Relaxed structures: Ti2TaMoCo8

In Ti2TaMoCo8, one Ti atom in 4 (next to 12 Co, 2 Ta and 2 Ti) was replaced by Sc or Zr. All runs used one cell of 24 atoms, in which the atoms and the lattice relaxed.

Ti2TaMoCo8 (Pmm2), spin-polarized, relaxed in PBEsol:
{"group": "Pmm2", "cell": {"a": 4.645, "b": 4.649, "c": 6.576}, "sites": [["Co", "2e", 0.2509, 0, 0.6247], ["Co", "2f", 0.2514, 0.5, 0.1251], ["Co", "2g", 0, 0.2504, 0.3751], ["Co", "2h", 0.5, 0.2508, 0.8746], ["Mo", "1d", 0.5, 0.5, 0.4945], ["Ta", "1b", 0, 0.5, 0.7456], ["Ti", "1a", 0, 0, 0.0053], ["Ti", "1c", 0.5, 0, 0.2555]]}

Sc substituting for Ti (next to 12 Co, 2 Ta and 2 Ti) in Ti2TaMoCo8 (Pmm2), 1 in 4, spin-polarized, relaxed in PBEsol:
{"group": "Fmm2", "cell": {"a": 9.317, "b": 9.338, "c": 13.207}, "sites": [["Co", "8c", 0, 0.1251, 0.3119], ["Co", "8c", 0, 0.1275, 0.8107], ["Co", "8d", 0.1256, 0, 0.6881], ["Co", "8d", 0.1269, 0, 0.1887], ["Co", "16e", 0.1267, 0.2457, 0.4365], ["Co", "16e", 0.2469, 0.1267, 0.564], ["Mo", "8b", 0.25, 0.25, 0.2531], ["Sc", "4a", 0, 0, 0.9969], ["Ta", "8c", 0, 0.2475, 0.6288], ["Ti", "4a", 0, 0, 0.4978], ["Ti", "8d", 0.2468, 0, 0.3704]]}

Zr substituting for Ti (next to 12 Co, 2 Ta and 2 Ti) in Ti2TaMoCo8 (Pmm2), 1 in 4, spin-polarized, relaxed in PBEsol:
{"group": "Fmm2", "cell": {"a": 9.328, "b": 9.35, "c": 13.225}, "sites": [["Co", "8c", 0, 0.1254, 0.3118], ["Co", "8c", 0, 0.127, 0.8111], ["Co", "8d", 0.1257, 0, 0.6882], ["Co", "8d", 0.1266, 0, 0.1886], ["Co", "16e", 0.1269, 0.2458, 0.4367], ["Co", "16e", 0.247, 0.1268, 0.5638], ["Mo", "8b", 0.25, 0.25, 0.2529], ["Ta", "8c", 0, 0.2455, 0.63], ["Ti", "4a", 0, 0, 0.4979], ["Ti", "8d", 0.2443, 0, 0.369], ["Zr", "4a", 0, 0, 0.9969]]}
